Triclinic Hg4Zn4SeSTe6 from first principles

This crystal was modelled from Hg2Zn2STe3 (Cm; itself made from ZnTe by substitution) by replacing 50% of the S by Se in an ordered pattern.

How was it computed?
Structure relaxed by PBEsol in the program VASP. Also run on that structure: the hybrid HSE06 (VASP). Relaxed separately: the machine-learned potential PET-OMat-S+D3(BJ).

Computing times, on virtual CPUs of a shared Intel Xeon server
Method | k-points | One run
PBEsol (VASP) | 4×4×3 | 2.8 min on 8 CPUs
r2SCAN (VASP) | 4×4×3 | 6.9 min on 16 CPUs
r2SCAN50 (VASP) | 2×2×2 | 5.3 min on 16 CPUs
HSE06 (VASP) | 2×2×2 | 6 min on 16 CPUs
PET-OMat-S+D3(BJ) | n/a | under 1 s on 1 CPU
One run is the wall time to compute the 16-atom cell from scratch, at fixed geometry with those k-points, plus any analysis of its bands, orbitals and charges, which differs between methods.

Spin-orbit coupling is left out of the properties listed below, though the crystal holds Hg and Te. The formation energy's elemental references include the S8 molecule.

Where are the atoms?
The crystal is triclinic (P1). Its primitive cell in fractional coordinates:
a, b, c = 8.367, 8.376, 8.697 Å; α, β, γ = 74.94°, 104.95°, 62.52°
Se 0.3485 0.0094 0.3327
S 0.8468 0.511 0.8308
Zn 0.6595 0.3309 0.335
Zn 0.1616 0.8306 0.8347
Zn 0.6829 0.3474 0.8301
Zn 0.1775 0.8368 0.3315
Te 0.8411 0.5143 0.3364
Te 0.3432 0.0128 0.8358
Te 0.7851 0.1186 0.1638
Te 0.2844 0.6134 0.6668
Te 0.7724 0.1071 0.6685
Te 0.269 0.6045 0.1655
Hg 0.587 0.93 0.1699
Hg 0.0809 0.4279 0.6754
Hg 0.072 0.4075 0.1551
Hg 0.5881 0.8977 0.6679

What does the calculation predict?
Method | Band gap (eV) | Formation energy (eV/atom) | Volume per atom (Å³) | Bulk modulus (GPa)
PBEsol | 0.00 | −0.277 | 29.29 | n/a
HSE06 | 0.72 | n/a | n/a | n/a
PET-OMat-S+D3(BJ) | n/a | −0.260 | 29.66 | 45

It has no band gap in PBEsol.

What is known of its stability?
At 0 K, PET-OMat-S+D3(BJ) finds no imaginary vibration at the zone centre.